Trigonal Hf6CN2 from first principles

The starting structure is a calculated one from the Alexandria database (agm005587935).

Our DFT code relaxed the cell in r2SCAN, with our DFT code's soft PAW datasets, plane waves to 500 eV, Gaussian smearing of 0.1 eV. That geometry also served for the hybrid HSE06 (our DFT code). A copy was also relaxed with PBEsol (our DFT code).

Computing times, on virtual CPUs of a shared AMD EPYC server
Method | k-points | One run
r2SCAN (our DFT code) | 6×6×6 | 58 s on 1 CPU
r2SCAN (VASP) | 6×6×6 | not given
PBEsol (our DFT code) | 6×6×6 | 40 s on 1 CPU
r2SCAN+SOC (our DFT code) | 6×6×6 | 79 s on 2 CPUs
HSE06 (our DFT code) | 6×6×6 | 92 s on 6 CPUs
HISS (our DFT code) | 6×6×6 | 77 s on 6 CPUs
One run is the wall time to compute the 9-atom cell from scratch, at fixed geometry with those k-points, plus any analysis of its bands, orbitals and charges, which differs between methods.

The formation energy's elemental references include diamond-cubic C. HSE06 tends to make a metal's bands too wide and its moments too large, so a GGA is often nearer to measurement. The density of states is a broadened average over interpolated bands, and can be 20% or more from the value at the Fermi level itself.

The crystal is trigonal (P-31m). Its primitive cell in JSON:
{"lattice_angstrom": [[5.6102, 0.0, 0.0], [-2.8051, 4.8586, 0.0], [0.0, 0.0, 5.2114]], "species": ["C", "N", "N", "Hf", "Hf", "Hf", "Hf", "Hf", "Hf"], "fractional": [[0.0, 0.0, 0.0], [0.3333, 0.6667, 0.0], [0.6667, 0.3333, 0.0], [0.3346, 0.0, 0.2445], [0.6654, 0.0, 0.7555], [0.0, 0.3346, 0.2445], [0.0, 0.6654, 0.7555], [0.6654, 0.6654, 0.2445], [0.3346, 0.3346, 0.7555]]}

Property | Method and value
Formation energy (eV/atom) | r2SCAN gives −1.169, PBEsol gives −1.119
Volume per atom (Å³) | r2SCAN gives 15.78, PBEsol gives 15.44
Bulk modulus (GPa) | PBEsol gives 171
Density of states at E_F (states/eV per atom) | r2SCAN gives 0.77, HSE06 gives 0.62, PBEsol gives 0.87
Highest phonon at Γ (cm⁻¹) | PBEsol gives 606

It has no band gap in r2SCAN, and the states at the Fermi level are mainly Hf d. It has none in HSE06 or HISS either.

At 0 K, PBEsol finds no imaginary vibration at the zone centre.